Mg4NiCu (P6222)

The starting structure is Materials Project mp-1222193.

Method
VASP relaxed the atoms and the lattice in PBE, with PBE PAW potentials (Mg, Ni_pv, Cu), a 520 eV cutoff, Gaussian smearing of 0.1 eV and 6×6×2 k-points along the computed cell's own vectors. The spins are collinear and spin–orbit coupling is left out, so no moment has an orbital part. An atom's moment is the part within a sphere round it, so the atoms' moments needn't add up to the cell's.

Computing times, on virtual CPUs of a shared server
Method | k-points | Work | Runs | Total CPU time
PBE (VASP) | 6×6×2 | 1 cell of 18 atoms, relaxed | 3 | 56 min
A total includes any relaxation, mostly from another method's geometry, and further runs for band edges, spin states, other properties or references, whose cells and meshes can differ.

The PBE formation energy is against the pure elements, each relaxed by the same method, and has no fitted corrections. In a test on known compounds, such values lay typically 0.05 eV per atom from measured enthalpies, and over 0.18 in one case of ten. It doesn't show whether the crystal is stable against other compounds.

Results
Net spin moment of the 18-atom cell: PBE gives 0.00 μB
Formation energy: PBE gives −0.152 eV/atom
Volume: PBE gives 17.62 Å³ per atom

In PBE the state given has no atom with a moment of 0.1 μB or more, and no gap or one of under 0.1 eV. Its spins started with sizes of 1.5 μB on Ni. The crystal was first relaxed from a start with parallel spins, and one other pattern of signs was then tried at that geometry. That ended with much the same moments as the first. An order that wasn't tried may lie lower. The relaxation kept the symmetry of the atoms and their starting spins. Any distortions of under 0.02 Å were then averaged out.

Structure
The crystal is hexagonal, P6222 (No. 180), with a = 5.218 Å, c = 13.452 Å. These and the sites are of the conventional cell, and the computed one has 18 atoms.

Element | Site | Position | Spin moment in PBE (μB)
Mg | 6i | 0.1612, 0.3223, 0 | 0.00
Mg | 6f | 1/2, 0, 0.1144 | 0.00
Ni | 3b | 0, 0, 0.1667 | 0.00
Cu | 3d | 0, 1/2, 0.1667 | 0.00